Relaxed structures: Mn2Fe5Co

In Mn2Fe5Co, every Fe atom was replaced by Ni, Ru, Pd or Pt. Each began in the structure of Mn2Fe5Co, and the atoms and the lattice relaxed within its symmetry.

Mn2Ni5Co (P3m1), spin-polarized, relaxed in PBEsol (VASP):
{"group": "P3m1", "cell": {"a": 2.449, "c": 15.871}, "sites": [["Co", "1b", "1/3", "2/3", 0.8784], ["Mn", "1c", "2/3", "1/3", 0.5002], ["Mn", "1c", "2/3", "1/3", 0.9976], ["Ni", "1b", "1/3", "2/3", 0.1215], ["Ni", "1b", "1/3", "2/3", 0.3772], ["Ni", "1b", "1/3", "2/3", 0.6236], ["Ni", "1c", "2/3", "1/3", 0.2493], ["Ni", "1c", "2/3", "1/3", 0.7522]]}

Mn2Ru5Co (P3m1), spin-polarized, relaxed in PBEsol (VASP):
{"group": "P3m1", "cell": {"a": 2.633, "c": 16.364}, "sites": [["Co", "1b", "1/3", "2/3", 0.8801], ["Mn", "1c", "2/3", "1/3", 0.5022], ["Mn", "1c", "2/3", "1/3", 0.9938], ["Ru", "1b", "1/3", "2/3", 0.1147], ["Ru", "1b", "1/3", "2/3", 0.3802], ["Ru", "1b", "1/3", "2/3", 0.6248], ["Ru", "1c", "2/3", "1/3", 0.2479], ["Ru", "1c", "2/3", "1/3", 0.7562]]}

Mn2Pd5Co (P3m1), spin-polarized, relaxed in PBEsol (VASP):
{"group": "P3m1", "cell": {"a": 2.745, "c": 17.075}, "sites": [["Co", "1b", "1/3", "2/3", 0.8803], ["Mn", "1c", "2/3", "1/3", 0.5031], ["Mn", "1c", "2/3", "1/3", 0.9896], ["Pd", "1b", "1/3", "2/3", 0.1119], ["Pd", "1b", "1/3", "2/3", 0.3812], ["Pd", "1b", "1/3", "2/3", 0.626], ["Pd", "1c", "2/3", "1/3", 0.2465], ["Pd", "1c", "2/3", "1/3", 0.7614]]}

Mn2Ru5Co (P3m1), held on the lattice of Mn2Fe5Co, relaxed in r2SCAN (VASP):
{"group": "P3m1", "cell": {"a": 2.441, "c": 15.498}, "sites": [["Co", "1b", "1/3", "2/3", 0.8808], ["Mn", "1c", "2/3", "1/3", 0.5028], ["Mn", "1c", "2/3", "1/3", 0.9917], ["Ru", "1b", "1/3", "2/3", 0.1129], ["Ru", "1b", "1/3", "2/3", 0.3811], ["Ru", "1b", "1/3", "2/3", 0.6249], ["Ru", "1c", "2/3", "1/3", 0.2472], ["Ru", "1c", "2/3", "1/3", 0.7585]]}

Mn2Ru5Co (P3m1), held on the lattice of Mn2Fe5Co, relaxed in PBEsol (VASP):
{"group": "P3m1", "cell": {"a": 2.434, "c": 15.453}, "sites": [["Co", "1b", "1/3", "2/3", 0.8807], ["Mn", "1c", "2/3", "1/3", 0.5028], ["Mn", "1c", "2/3", "1/3", 0.9918], ["Ru", "1b", "1/3", "2/3", 0.1133], ["Ru", "1b", "1/3", "2/3", 0.3809], ["Ru", "1b", "1/3", "2/3", 0.625], ["Ru", "1c", "2/3", "1/3", 0.2473], ["Ru", "1c", "2/3", "1/3", 0.7583]]}
